Crystal record: Ba3Ag2Au2In2 (Cm)

This crystal was modelled from Ba3Au4In2 (C2/m) by replacing 50% of the Au by Ag in an ordered pattern.

We optimised the atoms and lattice with plane-wave r2SCAN in VASP, keeping the symmetry. We then ran TM (VASP) on the result. For comparison we relaxed it with PBEsol (VASP) and the machine-learned potential PET-MAD-S 1.6.

Computing times, on virtual CPUs of a shared Intel Xeon server
Method | k-points | One run
r2SCAN (VASP) | 7×7×4 | not given
r2SCAN (GPAW) | 7×7×4 | 8.9 min on 8 CPUs
PBEsol (VASP) | 7×7×4 | not given
TM (VASP) | 7×7×4 | not given
PET-MAD-S 1.6 | n/a | under 1 s on 1 CPU
One run is the wall time to compute the 9-atom cell from scratch, at fixed geometry with those k-points, plus any analysis of its bands, orbitals and charges, which differs between methods.

TM is Tao and Mo's meta-GGA, which comes from an expansion of the density matrix. The density of states is a broadened average over interpolated bands, and can be 20% or more from the value at the Fermi level itself.

Property | r2SCAN | PBEsol | PET-MAD-S 1.6 | TM
Formation energy (eV/atom) | −0.541 | −0.466 | −0.567 | n/a
Volume per atom (Å³) | 29.90 | 28.33 | 29.73 | n/a
Bulk modulus (GPa) | n/a | n/a | 39 | n/a
Density of states within 0.4 eV of E_F (states/eV per atom) | 0.62 | 0.65 | n/a | 0.67

It has no band gap in r2SCAN.

At 0 K, PET-MAD-S 1.6 finds no imaginary vibration in a supercell of 36 atoms.

Monoclinic, Cm (No. 8), with a = 12.382 Å, b = 4.878 Å, c = 9.645 Å, β = 112.5°
In 2a (0.6685, 0, 0.335), 2a (0.3325, 0, 0.667)
Ba 2a (0.9977, 0, 0.003), 2a (0.6320, 0, 0.691), 2a (0.3722, 0, 0.307)
Ag 2a (0.8997, 0, 0.579), 2a (0.7240, 0, 0.066)
Au 2a (0.1000, 0, 0.418), 2a (0.2734, 0, 0.934)